Relaxed structures: Ga4As3Bi

In Ga4As3Bi, one As atom in 18 (site 1 of 2) was replaced by S, Ge or Te. All runs used one cell of 48 atoms, in which the atoms and the lattice relaxed.

Ga4As3Bi (C2), relaxed in r2SCAN:
{"group": "C2", "cell": {"a": 8.272, "b": 11.728, "c": 4.116, "beta": 90.02}, "sites": [["As", "2b", 0, 0.6406, 0.5], ["As", "4c", 0.2498, 0.3896, 0.0001], ["Bi", "2b", 0, 0.1406, 0.5], ["Ga", "2a", 0, 0.0002, 0], ["Ga", "2a", 0, 0.5163, 0], ["Ga", "4c", 0.2368, 0.7705, 0.5]]}

Ga4As3Bi (C2), relaxed in PBEsol:
{"group": "C2", "cell": {"a": 8.254, "b": 11.706, "c": 4.107, "beta": 90.03}, "sites": [["As", "2b", 0, 0.6404, 0.5], ["As", "4c", 0.2493, 0.3896, 0.0002], ["Bi", "2b", 0, 0.1408, 0.5], ["Ga", "2a", 0, 0, 0], ["Ga", "2a", 0, 0.5163, 0], ["Ga", "4c", 0.2366, 0.7706, 0.4999]]}

Ga4As3Bi (started in C2), relaxed in HSE06:
{"group": "Amm2", "cell": {"a": 4.132, "b": 8.281, "c": 11.725}, "sites": [["As", "2b", 0.5, 0, 0.3594], ["As", "4d", 0, 0.2497, 0.6105], ["Bi", "2b", 0.5, 0, 0.86], ["Ga", "2a", 0, 0, 0.4838], ["Ga", "2a", 0, 0, 0.9989], ["Ga", "4e", 0.5, 0.2376, 0.2296]]}

S substituting for As (site 1 of 2) in Ga4As3Bi (C2), 1 in 18, relaxed in r2SCAN:
{"group": "C2", "cell": {"a": 18.504, "b": 11.728, "c": 11.689, "beta": 108.57}, "sites": [["As", "2b", 0, 0.0574, 0.5], ["As", "4c", 0.0006, 0.8055, 0.7509], ["As", "4c", 0.0007, 0.3061, 0.25], ["As", "4c", 0.1662, 0.8059, 0.5825], ["As", "4c", 0.1662, 0.3064, 0.0842], ["As", "4c", 0.1662, 0.8056, 0.0822], ["As", "4c", 0.167, 0.3058, 0.584], ["As", "4c", 0.1671, 0.5588, 0.8338], ["As", "4c", 0.1675, 0.0576, 0.3345], ["Bi", "2a", 0, 0.0565, 0], ["Bi", "2b", 0, 0.5563, 0.5], ["Bi", "4c", 0.1659, 0.5544, 0.3319], ["Bi", "4c", 0.1664, 0.0562, 0.8329], ["Ga", "4c", 0.0792, 0.1877, 0.6579], ["Ga", "4c", 0.0792, 0.6882, 0.1586], ["Ga", "4c", 0.0832, 0.9182, 0.9167], ["Ga", "4c", 0.0833, 0.4172, 0.4177], ["Ga", "4c", 0.0837, 0.9336, 0.4165], ["Ga", "4c", 0.085, 0.4313, 0.9149], ["Ga", "4c", 0.0877, 0.6875, 0.6749], ["Ga", "4c", 0.088, 0.1867, 0.1759], ["Ga", "4c", 0.2464, 0.6879, 0.9926], ["Ga", "4c", 0.2466, 0.1881, 0.493], ["Ga", "4c", 0.2492, 0.9171, 0.7496], ["Ga", "4c", 0.2498, 0.9328, 0.2503], ["S", "2a", 0, 0.5591, 0]]}

S substituting for As (site 1 of 2) in Ga4As3Bi (C2), 1 in 18, relaxed in PBEsol:
{"group": "C2", "cell": {"a": 18.438, "b": 11.725, "c": 11.654, "beta": 108.44}, "sites": [["As", "2b", 0, 0.0571, 0.5], ["As", "4c", 0.0004, 0.8056, 0.7504], ["As", "4c", 0.0004, 0.3062, 0.2494], ["As", "4c", 0.1659, 0.3066, 0.0837], ["As", "4c", 0.1659, 0.806, 0.5818], ["As", "4c", 0.1665, 0.8058, 0.0825], ["As", "4c", 0.1671, 0.5587, 0.8339], ["As", "4c", 0.1673, 0.3059, 0.5846], ["As", "4c", 0.1676, 0.0574, 0.3345], ["Bi", "2a", 0, 0.0569, 0], ["Bi", "2b", 0, 0.5567, 0.5], ["Bi", "4c", 0.1659, 0.5549, 0.3317], ["Bi", "4c", 0.1665, 0.0568, 0.8328], ["Ga", "4c", 0.0787, 0.6877, 0.1575], ["Ga", "4c", 0.0789, 0.1878, 0.6575], ["Ga", "4c", 0.0833, 0.9173, 0.9165], ["Ga", "4c", 0.0833, 0.4161, 0.4177], ["Ga", "4c", 0.0836, 0.9339, 0.4163], ["Ga", "4c", 0.0846, 0.4324, 0.9153], ["Ga", "4c", 0.0879, 0.6875, 0.6752], ["Ga", "4c", 0.0882, 0.1867, 0.1764], ["Ga", "4c", 0.2463, 0.6882, 0.9921], ["Ga", "4c", 0.2464, 0.1881, 0.4927], ["Ga", "4c", 0.2492, 0.9161, 0.7495], ["Ga", "4c", 0.2499, 0.933, 0.25], ["S", "2a", 0, 0.5587, 0]]}

S substituting for As (site 1 of 2) in Ga4As3Bi (C2), 1 in 18, relaxed in HSE06:
{"group": "C2", "cell": {"a": 18.534, "b": 11.755, "c": 11.714, "beta": 108.56}, "sites": [["As", "2b", 0, 0.0568, 0.5], ["As", "4c", 0.0007, 0.8055, 0.751], ["As", "4c", 0.0009, 0.306, 0.2503], ["As", "4c", 0.1663, 0.8058, 0.0822], ["As", "4c", 0.1663, 0.8059, 0.5826], ["As", "4c", 0.1664, 0.3063, 0.0843], ["As", "4c", 0.167, 0.3059, 0.584], ["As", "4c", 0.1671, 0.558, 0.8339], ["As", "4c", 0.1675, 0.0568, 0.3347], ["Bi", "2a", 0, 0.057, 0], ["Bi", "2b", 0, 0.5568, 0.5], ["Bi", "4c", 0.1658, 0.5551, 0.3315], ["Bi", "4c", 0.1664, 0.0569, 0.8328], ["Ga", "4c", 0.0789, 0.1876, 0.6575], ["Ga", "4c", 0.0789, 0.6883, 0.158], ["Ga", "4c", 0.0833, 0.9189, 0.9167], ["Ga", "4c", 0.0834, 0.4179, 0.4177], ["Ga", "4c", 0.0835, 0.9331, 0.4165], ["Ga", "4c", 0.0848, 0.4311, 0.9149], ["Ga", "4c", 0.0879, 0.6873, 0.6752], ["Ga", "4c", 0.0882, 0.1864, 0.1762], ["Ga", "4c", 0.2463, 0.6877, 0.9923], ["Ga", "4c", 0.2466, 0.1877, 0.493], ["Ga", "4c", 0.2493, 0.9178, 0.7497], ["Ga", "4c", 0.2498, 0.9325, 0.2504], ["S", "2a", 0, 0.5594, 0]]}

Ge substituting for As (site 1 of 2) in Ga4As3Bi (C2), 1 in 18, relaxed in r2SCAN:
{"group": "C2", "cell": {"a": 18.36, "b": 11.76, "c": 11.646, "beta": 107.86}, "sites": [["As", "2a", 0, 0.2236, 0], ["As", "4c", 0.0007, 0.9732, 0.751], ["As", "4c", 0.0008, 0.4726, 0.2504], ["As", "4c", 0.1661, 0.2234, 0.8329], ["As", "4c", 0.1663, 0.7228, 0.3325], ["As", "4c", 0.1665, 0.9729, 0.0828], ["As", "4c", 0.1666, 0.4725, 0.5821], ["As", "4c", 0.167, 0.4731, 0.0836], ["As", "4c", 0.1672, 0.9734, 0.5845], ["Bi", "2a", 0, 0.7243, 0], ["Bi", "2b", 0, 0.2244, 0.5], ["Bi", "4c", 0.1662, 0.7267, 0.8322], ["Bi", "4c", 0.1674, 0.2251, 0.3335], ["Ga", "4c", 0.0765, 0.8531, 0.6525], ["Ga", "4c", 0.0784, 0.3537, 0.1568], ["Ga", "4c", 0.0815, 0.6024, 0.4183], ["Ga", "4c", 0.0829, 0.0997, 0.9165], ["Ga", "4c", 0.0836, 0.5819, 0.9156], ["Ga", "4c", 0.0837, 0.0819, 0.4162], ["Ga", "4c", 0.0881, 0.3544, 0.6762], ["Ga", "4c", 0.0881, 0.8539, 0.1765], ["Ga", "4c", 0.2443, 0.8537, 0.4888], ["Ga", "4c", 0.2449, 0.353, 0.9901], ["Ga", "4c", 0.2493, 0.5817, 0.7501], ["Ga", "4c", 0.25, 0.1005, 0.7497], ["Ge", "2b", 0, 0.7232, 0.5]]}

Ge substituting for As (site 1 of 2) in Ga4As3Bi (C2), 1 in 18, relaxed in PBEsol:
{"group": "C2", "cell": {"a": 18.317, "b": 11.74, "c": 11.62, "beta": 107.83}, "sites": [["As", "2a", 0, 0.2236, 0], ["As", "4c", 0.001, 0.9732, 0.7514], ["As", "4c", 0.0011, 0.4726, 0.251], ["As", "4c", 0.166, 0.2235, 0.8328], ["As", "4c", 0.1662, 0.7227, 0.3324], ["As", "4c", 0.1663, 0.973, 0.0824], ["As", "4c", 0.1664, 0.4726, 0.5815], ["As", "4c", 0.1672, 0.4732, 0.084], ["As", "4c", 0.1674, 0.9734, 0.585], ["Bi", "2a", 0, 0.7243, 0], ["Bi", "2b", 0, 0.2244, 0.5], ["Bi", "4c", 0.166, 0.7269, 0.8322], ["Bi", "4c", 0.1675, 0.2252, 0.3336], ["Ga", "4c", 0.0764, 0.8535, 0.6523], ["Ga", "4c", 0.0784, 0.3536, 0.1568], ["Ga", "4c", 0.0817, 0.6022, 0.4182], ["Ga", "4c", 0.0829, 0.0999, 0.9166], ["Ga", "4c", 0.0836, 0.5814, 0.9156], ["Ga", "4c", 0.0837, 0.0814, 0.4162], ["Ga", "4c", 0.0881, 0.3545, 0.6761], ["Ga", "4c", 0.0881, 0.8541, 0.1766], ["Ga", "4c", 0.2442, 0.8537, 0.4886], ["Ga", "4c", 0.2449, 0.353, 0.9899], ["Ga", "4c", 0.2491, 0.5814, 0.7501], ["Ga", "4c", 0.25, 0.1008, 0.7498], ["Ge", "2b", 0, 0.723, 0.5]]}

Ge substituting for As (site 1 of 2) in Ga4As3Bi (C2), 1 in 18, relaxed in HSE06:
{"group": "C2", "cell": {"a": 18.346, "b": 11.793, "c": 11.651, "beta": 107.81}, "sites": [["As", "2a", 0, 0.224, 0], ["As", "4c", 0.0008, 0.4727, 0.2505], ["As", "4c", 0.0009, 0.9735, 0.7514], ["As", "4c", 0.1661, 0.2238, 0.8329], ["As", "4c", 0.1662, 0.7233, 0.3326], ["As", "4c", 0.1664, 0.9731, 0.0825], ["As", "4c", 0.1666, 0.4726, 0.5819], ["As", "4c", 0.1671, 0.4732, 0.0839], ["As", "4c", 0.1674, 0.9736, 0.585], ["Bi", "2a", 0, 0.7243, 0], ["Bi", "2b", 0, 0.2244, 0.5], ["Bi", "4c", 0.1662, 0.7265, 0.8325], ["Bi", "4c", 0.1673, 0.2249, 0.3335], ["Ga", "4c", 0.077, 0.8529, 0.6537], ["Ga", "4c", 0.0788, 0.3533, 0.1577], ["Ga", "4c", 0.0814, 0.6023, 0.4183], ["Ga", "4c", 0.0829, 0.0998, 0.9165], ["Ga", "4c", 0.0836, 0.5818, 0.9158], ["Ga", "4c", 0.0837, 0.0817, 0.4164], ["Ga", "4c", 0.0877, 0.8536, 0.1757], ["Ga", "4c", 0.0877, 0.354, 0.6754], ["Ga", "4c", 0.2448, 0.8532, 0.4897], ["Ga", "4c", 0.2453, 0.3526, 0.9909], ["Ga", "4c", 0.2493, 0.5818, 0.7501], ["Ga", "4c", 0.25, 0.6007, 0.2505], ["Ge", "2b", 0, 0.724, 0.5]]}

Te substituting for As (site 1 of 2) in Ga4As3Bi (C2), 1 in 18, relaxed in r2SCAN:
{"group": "C2", "cell": {"a": 18.586, "b": 11.777, "c": 11.742, "beta": 108.55}, "sites": [["As", "2b", 0, 0.0575, 0.5], ["As", "4c", 0.0003, 0.3031, 0.2524], ["As", "4c", 0.0005, 0.8091, 0.7475], ["As", "4c", 0.1662, 0.0577, 0.3337], ["As", "4c", 0.1666, 0.8062, 0.5832], ["As", "4c", 0.1669, 0.3062, 0.5829], ["As", "4c", 0.1673, 0.5579, 0.831], ["As", "4c", 0.1682, 0.3028, 0.0844], ["As", "4c", 0.1684, 0.8089, 0.0835], ["Bi", "2a", 0, 0.0562, 0], ["Bi", "2b", 0, 0.5566, 0.5], ["Bi", "4c", 0.1663, 0.0562, 0.8326], ["Bi", "4c", 0.1684, 0.5542, 0.3365], ["Ga", "4c", 0.0794, 0.1867, 0.6562], ["Ga", "4c", 0.0828, 0.4176, 0.4172], ["Ga", "4c", 0.0832, 0.9184, 0.9169], ["Ga", "4c", 0.0835, 0.935, 0.4183], ["Ga", "4c", 0.0862, 0.699, 0.1729], ["Ga", "4c", 0.0874, 0.6879, 0.6741], ["Ga", "4c", 0.0875, 0.1861, 0.1752], ["Ga", "4c", 0.0906, 0.4212, 0.909], ["Ga", "4c", 0.2451, 0.1882, 0.4899], ["Ga", "4c", 0.2451, 0.6852, 0.9921], ["Ga", "4c", 0.2493, 0.9171, 0.7508], ["Ga", "4c", 0.25, 0.4348, 0.7478], ["Te", "2a", 0, 0.5571, 0]]}

Te substituting for As (site 1 of 2) in Ga4As3Bi (C2), 1 in 18, relaxed in PBEsol:
{"group": "C2", "cell": {"a": 18.539, "b": 11.753, "c": 11.715, "beta": 108.49}, "sites": [["As", "2b", 0, 0.0575, 0.5], ["As", "4c", 0.0003, 0.3031, 0.2522], ["As", "4c", 0.0004, 0.8093, 0.7472], ["As", "4c", 0.1663, 0.0577, 0.3338], ["As", "4c", 0.1664, 0.8063, 0.5828], ["As", "4c", 0.1671, 0.3063, 0.5833], ["As", "4c", 0.1673, 0.5581, 0.831], ["As", "4c", 0.168, 0.3029, 0.0842], ["As", "4c", 0.1686, 0.809, 0.0837], ["Bi", "2a", 0, 0.0563, 0], ["Bi", "2b", 0, 0.5567, 0.5], ["Bi", "4c", 0.1661, 0.0563, 0.8326], ["Bi", "4c", 0.1685, 0.554, 0.3365], ["Ga", "4c", 0.0794, 0.1869, 0.6561], ["Ga", "4c", 0.0828, 0.4172, 0.4173], ["Ga", "4c", 0.0832, 0.918, 0.9169], ["Ga", "4c", 0.0836, 0.935, 0.4183], ["Ga", "4c", 0.0862, 0.6988, 0.1728], ["Ga", "4c", 0.0874, 0.688, 0.6741], ["Ga", "4c", 0.0876, 0.1861, 0.1752], ["Ga", "4c", 0.0904, 0.4215, 0.9091], ["Ga", "4c", 0.2452, 0.1882, 0.49], ["Ga", "4c", 0.2452, 0.6852, 0.9922], ["Ga", "4c", 0.2492, 0.9167, 0.7508], ["Ga", "4c", 0.2499, 0.4348, 0.7478], ["Te", "2a", 0, 0.5572, 0]]}

Te substituting for As (site 1 of 2) in Ga4As3Bi (C2), 1 in 18, relaxed in HSE06:
{"group": "C2", "cell": {"a": 18.606, "b": 11.806, "c": 11.767, "beta": 108.45}, "sites": [["As", "2b", 0, 0.057, 0.5], ["As", "4c", 0.0005, 0.3032, 0.2526], ["As", "4c", 0.0007, 0.8091, 0.7478], ["As", "4c", 0.1663, 0.0572, 0.3337], ["As", "4c", 0.1667, 0.3062, 0.5828], ["As", "4c", 0.1668, 0.8063, 0.5835], ["As", "4c", 0.1673, 0.5575, 0.8311], ["As", "4c", 0.1682, 0.8089, 0.0833], ["As", "4c", 0.1682, 0.303, 0.0846], ["Bi", "2a", 0, 0.057, 0], ["Bi", "2b", 0, 0.5573, 0.5], ["Bi", "4c", 0.1663, 0.0569, 0.8327], ["Bi", "4c", 0.1684, 0.5549, 0.3363], ["Ga", "4c", 0.0792, 0.1865, 0.656], ["Ga", "4c", 0.0828, 0.4181, 0.4172], ["Ga", "4c", 0.0832, 0.919, 0.9169], ["Ga", "4c", 0.0836, 0.9344, 0.4183], ["Ga", "4c", 0.086, 0.6987, 0.1725], ["Ga", "4c", 0.0876, 0.6878, 0.6744], ["Ga", "4c", 0.0878, 0.1859, 0.1755], ["Ga", "4c", 0.0905, 0.4208, 0.9091], ["Ga", "4c", 0.245, 0.188, 0.4897], ["Ga", "4c", 0.245, 0.6851, 0.9918], ["Ga", "4c", 0.2493, 0.9176, 0.7508], ["Ga", "4c", 0.2499, 0.4343, 0.7478], ["Te", "2a", 0, 0.5569, 0]]}
